Relaxed structures: AlBN2

In AlBN2, every N atom was replaced by P or As. Each began in the structure of AlBN2, and the atoms and the lattice relaxed within its symmetry.

AlBN2 (P-6m2), unstable to distortion according to a learned potential, relaxed in PBE+D3(BJ) (VASP):
{"group": "P-6m2", "cell": {"a": 2.868, "c": 7.379}, "sites": [["Al", "1d", "1/3", "2/3", 0.5], ["B", "1a", 0, 0, 0], ["N", "1e", "2/3", "1/3", 0], ["N", "1f", "2/3", "1/3", 0.5]]}
